Relaxed structures: InN

Hydrostatic pressure was applied to InN. The atoms and the lattice relaxed at each pressure.

InN (F-43m), relaxed in optB86b-vdW (VASP):
{"group": "F-43m", "cell": {"a": 5.021}, "sites": [["In", "4a", 0, 0, 0], ["N", "4c", 0.25, 0.25, 0.25]]}

InN (F-43m), relaxed in TM (VASP):
{"group": "F-43m", "cell": {"a": 5.006}, "sites": [["In", "4a", 0, 0, 0], ["N", "4c", 0.25, 0.25, 0.25]]}

InN (F-43m), relaxed in rSCAN (GPAW):
{"group": "F-43m", "cell": {"a": 4.987}, "sites": [["In", "4a", 0, 0, 0], ["N", "4c", 0.25, 0.25, 0.25]]}

InN (F-43m), relaxed in B3LYP (VASP):
{"group": "F-43m", "cell": {"a": 5.043}, "sites": [["In", "4a", 0, 0, 0], ["N", "4c", 0.25, 0.25, 0.25]]}

InN (F-43m), relaxed in vdW-DF-C09 (SIESTA):
{"group": "F-43m", "cell": {"a": 5.033}, "sites": [["In", "4a", 0, 0, 0], ["N", "4d", 0.25, 0.25, 0.75]]}

InN (F-43m), at 5 GPa, relaxed in r2SCAN (our DFT code):
{"group": "F-43m", "cell": {"a": 4.944}, "sites": [["In", "4a", 0, 0, 0], ["N", "4c", 0.25, 0.25, 0.25]]}

InN (F-43m), at 5 GPa, relaxed in PBEsol (our DFT code):
{"group": "F-43m", "cell": {"a": 4.93}, "sites": [["In", "4a", 0, 0, 0], ["N", "4c", 0.25, 0.25, 0.25]]}

InN (F-43m), at 5 GPa, relaxed in optB86b-vdW (VASP):
{"group": "F-43m", "cell": {"a": 4.961}, "sites": [["In", "4a", 0, 0, 0], ["N", "4d", 0.25, 0.25, 0.75]]}

InN (F-43m), at 5 GPa, relaxed in TM (VASP):
{"group": "F-43m", "cell": {"a": 4.95}, "sites": [["In", "4a", 0, 0, 0], ["N", "4d", 0.25, 0.25, 0.75]]}

InN (F-43m), at 5 GPa, relaxed in rSCAN (GPAW):
{"group": "F-43m", "cell": {"a": 4.933}, "sites": [["In", "4a", 0, 0, 0], ["N", "4d", 0.25, 0.25, 0.75]]}

InN (F-43m), at 5 GPa, relaxed in HSE06 (VASP):
{"group": "F-43m", "cell": {"a": 4.931}, "sites": [["In", "4a", 0, 0, 0], ["N", "4c", 0.25, 0.25, 0.25]]}

InN (F-43m), at 5 GPa, relaxed in B3LYP (VASP):
{"group": "F-43m", "cell": {"a": 4.984}, "sites": [["In", "4a", 0, 0, 0], ["N", "4d", 0.25, 0.25, 0.75]]}

InN (F-43m), at 5 GPa, relaxed in vdW-DF-C09 (SIESTA):
{"group": "F-43m", "cell": {"a": 4.972}, "sites": [["In", "4a", 0, 0, 0], ["N", "4c", 0.25, 0.25, 0.25]]}

InN (F-43m), at 10 GPa, relaxed in r2SCAN (our DFT code):
{"group": "F-43m", "cell": {"a": 4.896}, "sites": [["In", "4a", 0, 0, 0], ["N", "4c", 0.25, 0.25, 0.25]]}

InN (F-43m), at 10 GPa, relaxed in PBEsol (our DFT code):
{"group": "F-43m", "cell": {"a": 4.882}, "sites": [["In", "4a", 0, 0, 0], ["N", "4c", 0.25, 0.25, 0.25]]}

InN (F-43m), at 10 GPa, relaxed in optB86b-vdW (VASP):
{"group": "F-43m", "cell": {"a": 4.91}, "sites": [["In", "4a", 0, 0, 0], ["N", "4d", 0.25, 0.25, 0.75]]}

InN (F-43m), at 10 GPa, relaxed in TM (VASP):
{"group": "F-43m", "cell": {"a": 4.899}, "sites": [["In", "4a", 0, 0, 0], ["N", "4c", 0.25, 0.25, 0.25]]}

InN (F-43m), at 10 GPa, relaxed in rSCAN (GPAW):
{"group": "F-43m", "cell": {"a": 4.885}, "sites": [["In", "4a", 0, 0, 0], ["N", "4d", 0.25, 0.25, 0.75]]}

InN (F-43m), at 10 GPa, relaxed in HSE06 (VASP):
{"group": "F-43m", "cell": {"a": 4.887}, "sites": [["In", "4a", 0, 0, 0], ["N", "4d", 0.25, 0.25, 0.75]]}

InN (F-43m), at 10 GPa, relaxed in B3LYP (VASP):
{"group": "F-43m", "cell": {"a": 4.933}, "sites": [["In", "4a", 0, 0, 0], ["N", "4c", 0.25, 0.25, 0.25]]}

InN (F-43m), at 10 GPa, relaxed in vdW-DF-C09 (SIESTA):
{"group": "F-43m", "cell": {"a": 4.918}, "sites": [["In", "4a", 0, 0, 0], ["N", "4d", 0.25, 0.25, 0.75]]}

InN (F-43m), at 15 GPa, relaxed in r2SCAN (our DFT code):
{"group": "F-43m", "cell": {"a": 4.855}, "sites": [["In", "4a", 0, 0, 0], ["N", "4d", 0.25, 0.25, 0.75]]}

InN (F-43m), at 15 GPa, relaxed in PBEsol (our DFT code):
{"group": "F-43m", "cell": {"a": 4.839}, "sites": [["In", "4a", 0, 0, 0], ["N", "4c", 0.25, 0.25, 0.25]]}

InN (F-43m), at 15 GPa, relaxed in optB86b-vdW (VASP):
{"group": "F-43m", "cell": {"a": 4.865}, "sites": [["In", "4a", 0, 0, 0], ["N", "4d", 0.25, 0.25, 0.75]]}

InN (F-43m), at 15 GPa, relaxed in TM (VASP):
{"group": "F-43m", "cell": {"a": 4.856}, "sites": [["In", "4a", 0, 0, 0], ["N", "4d", 0.25, 0.25, 0.75]]}

InN (F-43m), at 15 GPa, relaxed in rSCAN (GPAW):
{"group": "F-43m", "cell": {"a": 4.844}, "sites": [["In", "4a", 0, 0, 0], ["N", "4d", 0.25, 0.25, 0.75]]}

InN (F-43m), at 15 GPa, relaxed in HSE06 (VASP):
{"group": "F-43m", "cell": {"a": 4.846}, "sites": [["In", "4a", 0, 0, 0], ["N", "4c", 0.25, 0.25, 0.25]]}

InN (F-43m), at 15 GPa, relaxed in B3LYP (VASP):
{"group": "F-43m", "cell": {"a": 4.891}, "sites": [["In", "4a", 0, 0, 0], ["N", "4c", 0.25, 0.25, 0.25]]}

InN (F-43m), at 15 GPa, relaxed in vdW-DF-C09 (SIESTA):
{"group": "F-43m", "cell": {"a": 4.872}, "sites": [["In", "4a", 0, 0, 0], ["N", "4d", 0.25, 0.25, 0.75]]}
